Relaxed structures: CdTe

Shear strain was applied to CdTe between [110] and [001]. The strain is the decrease of the right angle between them, in hundredths of a radian. Only the atoms relaxed in the strained cells.

CdTe (F-43m), +1.5% shear strain between [110] and [001], relaxed in PBEsol (VASP):
{"group": "Cm", "cell": {"a": 7.896, "b": 4.591, "c": 4.591, "beta": 124.69}, "sites": [["Cd", "2a", 0, 0, 0.9979], ["Te", "2a", 0.25, 0.5, 0.2521]]}

CdTe (F-43m), +3% shear strain between [110] and [001], relaxed in PBEsol (VASP):
{"group": "Cm", "cell": {"a": 7.84, "b": 4.591, "c": 4.592, "beta": 124.11}, "sites": [["Cd", "2a", 0.0001, 0, 0.9958], ["Te", "2a", 0.2499, 0.5, 0.2542]]}

CdTe (F-43m), +4.5% shear strain between [110] and [001], relaxed in PBEsol (VASP):
{"group": "Cm", "cell": {"a": 7.784, "b": 4.591, "c": 4.592, "beta": 123.54}, "sites": [["Cd", "2a", 0.0002, 0, 0.9937], ["Te", "2a", 0.2498, 0.5, 0.2563]]}
